Relaxed structures: GeSi2N4

In GeSi2N4, one Ge atom in 4 was replaced by Al or Ga. All runs used one cell of 28 atoms, in which the atoms and the lattice relaxed.

Al substituting for Ge in GeSi2N4 (P21/m), 1 in 4, spin-polarized, relaxed in PBEsol (VASP):
28
Lattice="0 -5.92 0 7.7391 0 -0.0002 -3.8699 2.96 6.7866" pbc="T T T"
N 5.335 -5.18 0.12
N 5.352 -2.22 0.116
Ge 5.277 -3.697 1.17
Ge 5.277 -0.743 1.17
Si 2.221 -3.703 1.58
Si 2.221 -0.737 1.58
N 1.4 -2.22 2.064
N 1.403 0.74 2.058
N -0.99 -3.701 2.3
N 3.817 -3.687 2.29
N 3.817 -0.753 2.29
N -0.99 -0.739 2.3
Si -0.19 -2.22 2.773
Si -0.18 0.74 2.785
Si 4.065 -3.712 4.018
Si 4.065 -0.728 4.018
N 0.039 -2.22 4.503
N 4.859 -2.22 4.482
N 0.059 0.74 4.489
N 4.843 0.74 4.474
N 2.468 -3.695 4.733
N 2.468 -0.745 4.733
Si 1.645 -2.22 5.179
Si 1.64 0.74 5.169
Al -1.424 0.74 5.61
Ge -1.433 -2.22 5.658
N -1.446 -0.737 6.673
N -1.446 2.217 6.673
